Crystal record: TlAlO2 (Ima2)

TlAlO2 was derived from TlGaO2 (Ima2) by replacing Ga by Al.

Method
We optimised the atoms and lattice with plane-wave HSE06 in VASP, keeping the symmetry. We then ran RPA@r2SCAN (VASP) on the result. For comparison we relaxed it with r2SCAN (VASP) and the machine-learned potential MACE-MPA-0.

Computing times, on virtual CPUs of a shared AMD EPYC server
Method | k-points | One run
HSE06 (VASP) | 3×3×3 | 4.3 min on 8 CPUs
r2SCAN (VASP) | 7×7×7 | 5.9 min on 1 CPU
v2-sregTM (VASP) | 7×7×7 | 3.3 min on 1 CPU
r2SCANh (VASP) | 3×3×3 | 5.2 min on 4 CPUs
RPA@r2SCAN (VASP) | n/a | 47 min on 16 CPUs
HSE06+BSE (VASP) | 6×6×6 | 18 min on 16 CPUs
MACE-MPA-0 | n/a | under 1 s on 1 CPU
One run is the wall time to compute the 8-atom cell from scratch, at fixed geometry with those k-points, plus any analysis of its bands, orbitals and charges, which differs between methods. Semilocal runs correct the energies, forces and stresses of HSE06 (VASP) and r2SCANh (VASP) for a coarse k-mesh, and a single run's time leaves them out. The time of a method with +BSE in its name includes its semilocal bands and screening, but not the run whose gap it borrows. The RPA's time for a cell covers about twenty starts of its program, on the primitive cell and several k-meshes, which count as one run.

Spin-orbit coupling is left out of the properties listed below, though the crystal holds Tl. The RPA's numerical error is about 5 meV per atom in a crystal with a clear gap and 15 in one without, or at times three times that, so it doesn't resolve smaller differences. The HSE06 k-mesh is coarse, which can put its gap about 0.05 eV off.

Structure
The crystal is orthorhombic (Ima2). Its primitive cell in extended XYZ format, in Å:
8
Lattice="-2.8325 3.934 2.7057 2.8325 -3.934 2.7057 2.8325 3.934 -2.7057" pbc="T T T"
O 0 0 2.204
O 2.832 0 2.204
O -1.416 5.436 1.552
O 1.416 2.431 1.552
Al 1.416 0.99 2.575
Al 1.416 2.944 -0.131
Tl 4.249 0.967 -0.028
Tl -1.416 2.967 2.678

Al has 4 O at 1.76 to 1.77 Å; Tl has 3 O at 2.71 to 2.81 Å.

Properties
Property | HSE06 | r2SCAN | RPA@r2SCAN | MACE-MPA-0
Band gap (eV) | 3.73 | 3.12 | n/a | n/a
Formation energy (eV/atom) | −2.204 | −2.377 | −2.369 | −2.244
Volume per atom (Å³) | 15.07 | 14.95 | n/a | 15.74
Harmonic-mean hole mass (m_e) | n/a | 3.49 | n/a | n/a

In HSE06 the gap is indirect. PBEsol in the program VASP disagrees on the harmonic-mean hole mass, giving 4.51 m_e. Excitons were added by the Bethe-Salpeter equation (HSE06+BSE, in VASP), on r2SCAN bands moved rigidly to the gap of HSE06. The equation's k-mesh and limited bands can put its refractive index 5% off, or 10% near the absorption edge. HSE06's gap is often 1 to 3 eV too narrow in a wide-gap crystal, and about 1 eV in a thin film, which puts the excitons too low by as much, and an index up to 15% too high. In HSE06+BSE, the mean refractive index at 589 nm is 2.49.

Stability
At 0 K, MACE-MPA-0 finds it unstable against strain.